Relaxed structures: GeBi2Se4

In GeBi2Se4, one Ge atom in 4 was replaced by Li or Sb. All runs used one cell of 28 atoms, in which the atoms and the lattice relaxed.

GeBi2Se4 (R3m), relaxed in r2SCAN+rVV10 (VASP):
{"group": "R3m", "cell": {"a": 4.072, "c": 39.904}, "sites": [["Bi", "3a", 0, 0, 0.4287], ["Bi", "3a", 0, 0, 0.9968], ["Ge", "3a", 0, 0, 0.5679], ["Se", "3a", 0, 0, 0.1351], ["Se", "3a", 0, 0, 0.2894], ["Se", "3a", 0, 0, 0.7116], ["Se", "3a", 0, 0, 0.8705]]}

Li substituting for Ge in GeBi2Se4 (R3m), 1 in 4, spin-polarized, relaxed in r2SCAN+rVV10 (VASP):
{"group": "R3m", "cell": {"a": 8.146, "c": 39.77}, "sites": [["Bi", "3a", 0, 0, 0.43], ["Bi", "3a", 0, 0, 0.9976], ["Bi", "9b", 0.1672, 0.3344, 0.7627], ["Bi", "9b", 0.1676, 0.3351, 0.3303], ["Ge", "9b", 0.174, 0.3479, 0.8996], ["Li", "3a", 0, 0, 0.5591], ["Se", "3a", 0, 0, 0.1355], ["Se", "3a", 0, 0, 0.2894], ["Se", "3a", 0, 0, 0.7123], ["Se", "3a", 0, 0, 0.871], ["Se", "9b", 0.0007, 0.5004, 0.1362], ["Se", "9b", 0.0018, 0.5009, 0.7122], ["Se", "9b", 0.003, 0.5015, 0.2896], ["Se", "9b", 0.0129, 0.5065, 0.8712]]}

Li substituting for Ge in GeBi2Se4 (R3m), 1 in 4, spin-polarized, relaxed in rev-vdW-DF2 (VASP) (doubtful):
{"group": "R3m", "cell": {"a": 8.184, "c": 39.157}, "sites": [["Bi", "3a", 0, 0, 0.497], ["Bi", "3a", 0, 0, 0.9313], ["Bi", "9b", 0.1673, 0.3346, 0.2641], ["Bi", "9b", 0.1677, 0.3354, 0.8299], ["Ge", "9b", 0.1725, 0.3451, 0.399], ["Li", "3a", 0, 0, 0.0617], ["Se", "3a", 0, 0, 0.2125], ["Se", "3a", 0, 0, 0.3683], ["Se", "3a", 0, 0, 0.638], ["Se", "3a", 0, 0, 0.7878], ["Se", "9b", 0.0008, 0.5004, 0.6387], ["Se", "9b", 0.0017, 0.5009, 0.2122], ["Se", "9b", 0.0033, 0.5017, 0.7876], ["Se", "9b", 0.0083, 0.5042, 0.3697]]}

Sb substituting for Ge in GeBi2Se4 (R3m), 1 in 4, relaxed in r2SCAN+rVV10 (VASP):
{"group": "R3m", "cell": {"a": 8.204, "c": 39.946}, "sites": [["Bi", "3a", 0, 0, 0.4981], ["Bi", "3a", 0, 0, 0.9286], ["Bi", "9b", 0.0004, 0.5002, 0.9282], ["Bi", "9b", 0.0006, 0.5003, 0.4969], ["Ge", "9b", 0.0053, 0.5027, 0.0696], ["Sb", "3a", 0, 0, 0.0683], ["Se", "3a", 0, 0, 0.2111], ["Se", "3a", 0, 0, 0.3717], ["Se", "3a", 0, 0, 0.6339], ["Se", "3a", 0, 0, 0.7896], ["Se", "9b", 0.0066, 0.5033, 0.3705], ["Se", "9b", 0.1671, 0.3343, 0.5443], ["Se", "9b", 0.1672, 0.3344, 0.9673], ["Se", "9b", 0.1681, 0.3362, 0.1229]]}

Sb substituting for Ge in GeBi2Se4 (R3m), 1 in 4, relaxed in rev-vdW-DF2 (VASP):
{"group": "R3m", "cell": {"a": 8.266, "c": 39.299}, "sites": [["Bi", "3a", 0, 0, 0.4983], ["Bi", "3a", 0, 0, 0.9302], ["Bi", "9b", 0.0008, 0.5004, 0.9295], ["Bi", "9b", 0.0009, 0.5004, 0.4967], ["Ge", "9b", 0.005, 0.5025, 0.0687], ["Sb", "3a", 0, 0, 0.0677], ["Se", "3a", 0, 0, 0.2114], ["Se", "3a", 0, 0, 0.3697], ["Se", "3a", 0, 0, 0.6362], ["Se", "3a", 0, 0, 0.7882], ["Se", "9b", 0.0063, 0.5032, 0.3684], ["Se", "9b", 0.1673, 0.3346, 0.5448], ["Se", "9b", 0.1673, 0.3346, 0.9697], ["Se", "9b", 0.1684, 0.3367, 0.1217]]}
